Relaxed structures: Cs2ClBr

In Cs2ClBr, every Cs atom was replaced by Na, K or Rb. Each began in the structure of Cs2ClBr, and the atoms and the lattice relaxed within its symmetry.

Cs2ClBr (P4/mmm), relaxed in HSE06 (VASP):
{"group": "P4/mmm", "cell": {"a": 5.096, "c": 7.208}, "sites": [["Br", "1b", 0, 0, 0.5], ["Cl", "1c", 0.5, 0.5, 0], ["Cs", "1a", 0, 0, 0], ["Cs", "1d", 0.5, 0.5, 0.5]]}

Cs2ClBr (P4/mmm), relaxed in PBEsol (VASP):
{"group": "P4/mmm", "cell": {"a": 4.993, "c": 7.063}, "sites": [["Br", "1b", 0, 0, 0.5], ["Cl", "1c", 0.5, 0.5, 0], ["Cs", "1a", 0, 0, 0], ["Cs", "1d", 0.5, 0.5, 0.5]]}

Cs2ClBr (P4/mmm), relaxed in r2SCAN (VASP):
{"group": "P4/mmm", "cell": {"a": 5.071, "c": 7.173}, "sites": [["Br", "1b", 0, 0, 0.5], ["Cl", "1c", 0.5, 0.5, 0], ["Cs", "1a", 0, 0, 0], ["Cs", "1d", 0.5, 0.5, 0.5]]}

Cs2ClBr (P4/mmm), relaxed in LDA (ABINIT):
{"group": "P4/mmm", "cell": {"a": 4.871, "c": 6.89}, "sites": [["Br", "1b", 0, 0, 0.5], ["Cl", "1c", 0.5, 0.5, 0], ["Cs", "1a", 0, 0, 0], ["Cs", "1d", 0.5, 0.5, 0.5]]}

Cs2ClBr (P4/mmm), relaxed in SCAN+rVV10 (VASP):
{"group": "P4/mmm", "cell": {"a": 5.01, "c": 7.088}, "sites": [["Br", "1b", 0, 0, 0.5], ["Cl", "1c", 0.5, 0.5, 0], ["Cs", "1a", 0, 0, 0], ["Cs", "1d", 0.5, 0.5, 0.5]]}

Cs2ClBr (P4/mmm), relaxed in TPSS (VASP):
{"group": "P4/mmm", "cell": {"a": 5.148, "c": 7.28}, "sites": [["Br", "1b", 0, 0, 0.5], ["Cl", "1c", 0.5, 0.5, 0], ["Cs", "1a", 0, 0, 0], ["Cs", "1d", 0.5, 0.5, 0.5]]}

Cs2ClBr (P4/mmm), relaxed in r2SCANh (VASP):
{"group": "P4/mmm", "cell": {"a": 5.066, "c": 7.164}, "sites": [["Br", "1b", 0, 0, 0.5], ["Cl", "1c", 0.5, 0.5, 0], ["Cs", "1a", 0, 0, 0], ["Cs", "1d", 0.5, 0.5, 0.5]]}

Cs2ClBr (P4/mmm), relaxed in PBEsol+D3(BJ) (SIESTA):
{"group": "P4/mmm", "cell": {"a": 4.844, "c": 6.851}, "sites": [["Br", "1b", 0, 0, 0.5], ["Cl", "1c", 0.5, 0.5, 0], ["Cs", "1a", 0, 0, 0], ["Cs", "1d", 0.5, 0.5, 0.5]]}

Na2ClBr (P4/mmm), relaxed in HSE06 (VASP):
{"group": "P4/mmm", "cell": {"a": 4.121, "c": 5.822}, "sites": [["Br", "1b", 0, 0, 0.5], ["Cl", "1c", 0.5, 0.5, 0], ["Na", "1a", 0, 0, 0], ["Na", "1d", 0.5, 0.5, 0.5]]}

Na2ClBr (P4/mmm), relaxed in SCAN+rVV10 (VASP):
{"group": "P4/mmm", "cell": {"a": 4.042, "c": 5.695}, "sites": [["Br", "1b", 0, 0, 0.5], ["Cl", "1c", 0.5, 0.5, 0], ["Na", "1a", 0, 0, 0], ["Na", "1d", 0.5, 0.5, 0.5]]}

Na2ClBr (P4/mmm), relaxed in TPSS (VASP):
{"group": "P4/mmm", "cell": {"a": 4.16, "c": 5.855}, "sites": [["Br", "1b", 0, 0, 0.5], ["Cl", "1c", 0.5, 0.5, 0], ["Na", "1a", 0, 0, 0], ["Na", "1d", 0.5, 0.5, 0.5]]}

Na2ClBr (P4/mmm), relaxed in r2SCANh (VASP):
{"group": "P4/mmm", "cell": {"a": 4.076, "c": 5.745}, "sites": [["Br", "1b", 0, 0, 0.5], ["Cl", "1c", 0.5, 0.5, 0], ["Na", "1a", 0, 0, 0], ["Na", "1d", 0.5, 0.5, 0.5]]}

Na2ClBr (P4/mmm), relaxed in PBEsol+D3(BJ) (SIESTA):
{"group": "P4/mmm", "cell": {"a": 4.015, "c": 5.673}, "sites": [["Br", "1b", 0, 0, 0.5], ["Cl", "1c", 0.5, 0.5, 0], ["Na", "1a", 0, 0, 0], ["Na", "1d", 0.5, 0.5, 0.5]]}

K2ClBr (P4/mmm), relaxed in HSE06 (VASP):
{"group": "P4/mmm", "cell": {"a": 4.611, "c": 6.519}, "sites": [["Br", "1b", 0, 0, 0.5], ["Cl", "1c", 0.5, 0.5, 0], ["K", "1a", 0, 0, 0], ["K", "1d", 0.5, 0.5, 0.5]]}

K2ClBr (P4/mmm), relaxed in SCAN+rVV10 (VASP):
{"group": "P4/mmm", "cell": {"a": 4.519, "c": 6.393}, "sites": [["Br", "1b", 0, 0, 0.5], ["Cl", "1c", 0.5, 0.5, 0], ["K", "1a", 0, 0, 0], ["K", "1d", 0.5, 0.5, 0.5]]}

K2ClBr (P4/mmm), relaxed in TPSS (VASP):
{"group": "P4/mmm", "cell": {"a": 4.663, "c": 6.596}, "sites": [["Br", "1b", 0, 0, 0.5], ["Cl", "1c", 0.5, 0.5, 0], ["K", "1a", 0, 0, 0], ["K", "1d", 0.5, 0.5, 0.5]]}

K2ClBr (P4/mmm), relaxed in r2SCANh (VASP):
{"group": "P4/mmm", "cell": {"a": 4.566, "c": 6.456}, "sites": [["Br", "1b", 0, 0, 0.5], ["Cl", "1c", 0.5, 0.5, 0], ["K", "1a", 0, 0, 0], ["K", "1d", 0.5, 0.5, 0.5]]}

K2ClBr (P4/mmm), relaxed in PBEsol+D3(BJ) (SIESTA):
{"group": "P4/mmm", "cell": {"a": 4.428, "c": 6.26}, "sites": [["Br", "1b", 0, 0, 0.5], ["Cl", "1c", 0.5, 0.5, 0], ["K", "1a", 0, 0, 0], ["K", "1d", 0.5, 0.5, 0.5]]}

Rb2ClBr (P4/mmm), relaxed in HSE06 (VASP):
{"group": "P4/mmm", "cell": {"a": 4.828, "c": 6.826}, "sites": [["Br", "1b", 0, 0, 0.5], ["Cl", "1c", 0.5, 0.5, 0], ["Rb", "1a", 0, 0, 0], ["Rb", "1d", 0.5, 0.5, 0.5]]}

Rb2ClBr (P4/mmm), relaxed in r2SCAN (VASP):
{"group": "P4/mmm", "cell": {"a": 4.794, "c": 6.781}, "sites": [["Br", "1b", 0, 0, 0.5], ["Cl", "1c", 0.5, 0.5, 0], ["Rb", "1a", 0, 0, 0], ["Rb", "1d", 0.5, 0.5, 0.5]]}

Rb2ClBr (P4/mmm), relaxed in LDA (ABINIT):
{"group": "P4/mmm", "cell": {"a": 4.62, "c": 6.534}, "sites": [["Br", "1b", 0, 0, 0.5], ["Cl", "1c", 0.5, 0.5, 0], ["Rb", "1a", 0, 0, 0], ["Rb", "1d", 0.5, 0.5, 0.5]]}

Rb2ClBr (P4/mmm), relaxed in SCAN+rVV10 (VASP):
{"group": "P4/mmm", "cell": {"a": 4.74, "c": 6.705}, "sites": [["Br", "1b", 0, 0, 0.5], ["Cl", "1c", 0.5, 0.5, 0], ["Rb", "1a", 0, 0, 0], ["Rb", "1d", 0.5, 0.5, 0.5]]}

Rb2ClBr (P4/mmm), relaxed in TPSS (VASP):
{"group": "P4/mmm", "cell": {"a": 4.886, "c": 6.911}, "sites": [["Br", "1b", 0, 0, 0.5], ["Cl", "1c", 0.5, 0.5, 0], ["Rb", "1a", 0, 0, 0], ["Rb", "1d", 0.5, 0.5, 0.5]]}

Rb2ClBr (P4/mmm), relaxed in r2SCANh (VASP):
{"group": "P4/mmm", "cell": {"a": 4.79, "c": 6.774}, "sites": [["Br", "1b", 0, 0, 0.5], ["Cl", "1c", 0.5, 0.5, 0], ["Rb", "1a", 0, 0, 0], ["Rb", "1d", 0.5, 0.5, 0.5]]}

Rb2ClBr (P4/mmm), relaxed in PBEsol+D3(BJ) (SIESTA):
{"group": "P4/mmm", "cell": {"a": 4.623, "c": 6.536}, "sites": [["Br", "1b", 0, 0, 0.5], ["Cl", "1c", 0.5, 0.5, 0], ["Rb", "1a", 0, 0, 0], ["Rb", "1d", 0.5, 0.5, 0.5]]}

Rb2ClBr (P4/mmm), held on the lattice of Cs2ClBr, relaxed in HSE06 (VASP):
{"group": "P4/mmm", "cell": {"a": 5.096, "c": 7.208}, "sites": [["Br", "1b", 0, 0, 0.5], ["Cl", "1c", 0.5, 0.5, 0], ["Rb", "1a", 0, 0, 0], ["Rb", "1d", 0.5, 0.5, 0.5]]}

Rb2ClBr (P4/mmm), held on the lattice of Cs2ClBr, relaxed in PBEsol (VASP):
{"group": "P4/mmm", "cell": {"a": 4.993, "c": 7.063}, "sites": [["Br", "1b", 0, 0, 0.5], ["Cl", "1c", 0.5, 0.5, 0], ["Rb", "1a", 0, 0, 0], ["Rb", "1d", 0.5, 0.5, 0.5]]}

Rb2ClBr (P4/mmm), held on the lattice of Cs2ClBr, relaxed in r2SCAN (VASP):
{"group": "P4/mmm", "cell": {"a": 5.071, "c": 7.174}, "sites": [["Br", "1b", 0, 0, 0.5], ["Cl", "1c", 0.5, 0.5, 0], ["Rb", "1a", 0, 0, 0], ["Rb", "1d", 0.5, 0.5, 0.5]]}

Rb2ClBr (P4/mmm), held on the lattice of Cs2ClBr, relaxed in SCAN+rVV10 (VASP):
{"group": "P4/mmm", "cell": {"a": 5.01, "c": 7.089}, "sites": [["Br", "1b", 0, 0, 0.5], ["Cl", "1c", 0.5, 0.5, 0], ["Rb", "1a", 0, 0, 0], ["Rb", "1d", 0.5, 0.5, 0.5]]}

Rb2ClBr (P4/mmm), held on the lattice of Cs2ClBr, relaxed in TPSS (VASP):
{"group": "P4/mmm", "cell": {"a": 5.148, "c": 7.28}, "sites": [["Br", "1b", 0, 0, 0.5], ["Cl", "1c", 0.5, 0.5, 0], ["Rb", "1a", 0, 0, 0], ["Rb", "1d", 0.5, 0.5, 0.5]]}

Rb2ClBr (P4/mmm), held on the lattice of Cs2ClBr, relaxed in r2SCANh (VASP):
{"group": "P4/mmm", "cell": {"a": 5.066, "c": 7.159}, "sites": [["Br", "1b", 0, 0, 0.5], ["Cl", "1c", 0.5, 0.5, 0], ["Rb", "1a", 0, 0, 0], ["Rb", "1d", 0.5, 0.5, 0.5]]}

Rb2ClBr (P4/mmm), held on the lattice of Cs2ClBr, relaxed in PBEsol+D3(BJ) (SIESTA):
{"group": "P4/mmm", "cell": {"a": 4.844, "c": 6.85}, "sites": [["Br", "1b", 0, 0, 0.5], ["Cl", "1c", 0.5, 0.5, 0], ["Rb", "1a", 0, 0, 0], ["Rb", "1d", 0.5, 0.5, 0.5]]}
